Computed properties of TaW2MoTe8 (Pmm2)

TaW2MoTe8 was built from TaW2MoSe8 (Pmm2; itself made from WSe2 by substitution) by replacing Se by Te.

r2SCAN+rVV10: meta-GGA DFT (VASP), gave the structure
rev-vdW-DF2: plane-wave DFT (VASP), relaxed for itself
LDA: plane-wave DFT (GPAW), at the r2SCAN+rVV10 geometry

Computing times, on virtual CPUs of a shared Intel Xeon server
Method | k-points | One run
r2SCAN+rVV10 (VASP) | 9×3×5 | not given
rev-vdW-DF2 (VASP) | 9×3×5 | not given
LDA (GPAW) | 9×3×5 | 4.1 min on 2 CPUs
r2SCAN (VASP) | 9×3×5 | not given
One run is the wall time to compute the 12-atom cell from scratch, at fixed geometry with those k-points, plus any analysis of its bands, orbitals and charges, which differs between methods.

The density of states is a broadened average over interpolated bands, and can be 20% or more from the value at the Fermi level itself.

Formation energy (eV/atom): r2SCAN+rVV10 gives −0.208, rev-vdW-DF2 gives −0.163
Volume per atom (Å³): r2SCAN+rVV10 gives 26.14, rev-vdW-DF2 gives 25.66
Density of states within 0.4 eV of E_F (states/eV per atom): r2SCAN+rVV10 gives 0.35, rev-vdW-DF2 gives 0.42, LDA gives 0.41

It has no band gap in r2SCAN+rVV10, and the states at the Fermi level are mainly Mo d, Te p and Ta d.

The crystal is orthorhombic (Pmm2). Its primitive cell in POSCAR format:
TaW2MoTe8
1.0
-3.5857 0 0
0 14.0973 0
0 0 -6.2063
Te Mo Ta W
8 1 1 2
Direct
0.5 0.6252 0.169
0.5 0.1266 0.8337
0.5 0.3748 0.169
0.5 0.8734 0.8337
0 0.6326 0.6642
0 0.1268 0.3335
0 0.3674 0.6642
0 0.8732 0.3335
0 0.5 0.3447
0.5 0.5 0.8207
0.5 0 0.1673
0 0 0.6666